Relaxed structures: GaAlNAs

Films of GaAlNAs with (11-20) faces were cut to different thicknesses. Each has the bulk's composition, and bare surfaces. Indices refer to the conventional cell of the ordered crystal (P3m1). The in-plane lattice was held at the bulk's, and all atoms relaxed.

GaAlNAs (P3m1), relaxed in PBE (VASP):
{"group": "P3m1", "cell": {"a": 3.619, "c": 6.035}, "sites": [["Al", "1a", 0, 0, 0.055], ["As", "1b", "1/3", "2/3", 0.8686], ["Ga", "1b", "1/3", "2/3", 0.4585], ["N", "1a", 0, 0, 0.3679]]}

The (11-20) surface of GaAlNAs (P3m1), 3.6 Å film, relaxed in PBE (VASP):
8
Lattice="6.0353 0 0 0 6.2687 0 0 0 14.8097" pbc="T T F"
As 0.857 3.396 5.954
Ga 3.001 3.396 7.075
N 3.958 1.828 7.405
Al 5.764 1.828 7.405
N 3.958 4.963 7.405
Al 5.764 4.963 7.405
Ga 3.001 0.261 7.735
As 0.857 0.261 8.856

The (11-20) surface of GaAlNAs (P3m1), 5.4 Å film, relaxed in PBE (VASP):
12
Lattice="6.0353 0 0 0 6.2687 0 0 0 16.6193" pbc="T T F"
As 0.77 2.928 6.021
Al 5.74 4.984 6.68
N 3.934 5.12 6.805
Ga 2.994 3.472 6.899
As 0.857 0.107 8.31
Ga 3.376 0.054 8.31
N 3.85 2.152 8.31
Al 5.781 2.292 8.31
Ga 2.994 3.472 9.72
N 3.934 5.12 9.815
Al 5.74 4.984 9.939
As 0.77 2.928 10.598

The (11-20) surface of GaAlNAs (P3m1), 7.2 Å film, relaxed in PBE (VASP):
16
Lattice="6.0353 0 0 0 6.2687 0 0 0 18.429" pbc="T T F"
As 0.785 3.01 5.87
Al 5.739 4.929 6.827
Ga 2.904 3.412 7.066
N 3.946 5.016 7.098
Al 5.76 2.233 8.036
N 3.857 2.111 8.242
As 0.824 0.107 8.383
Ga 3.344 0.078 8.36
As 0.824 3.241 10.046
Ga 3.344 3.212 10.069
N 3.857 5.246 10.187
Al 5.76 5.367 10.393
N 3.946 1.882 11.331
Ga 2.904 0.278 11.363
Al 5.739 1.794 11.602
As 0.785 6.145 12.559

The (11-20) surface of GaAlNAs (P3m1), 9.0 Å film, relaxed in PBE (VASP):
20
Lattice="6.0353 0 0 0 6.2687 0 0 0 20.2386" pbc="T T F"
As 0.772 2.941 5.913
Al 5.696 4.902 6.728
Ga 2.874 3.407 7.136
N 3.926 4.991 7.103
Al 5.749 2.229 8.106
As 0.844 0.103 8.178
Ga 3.324 0.034 8.43
N 3.847 2.114 8.4
As 0.799 3.175 10.119
Ga 3.352 3.189 10.119
N 3.887 5.338 10.119
Al 5.796 5.362 10.119
Ga 3.324 0.034 11.809
N 3.847 2.114 11.838
As 0.844 0.103 12.06
Al 5.749 2.229 12.132
Ga 2.874 3.407 13.102
N 3.926 4.991 13.136
Al 5.696 4.902 13.511
As 0.772 2.941 14.326
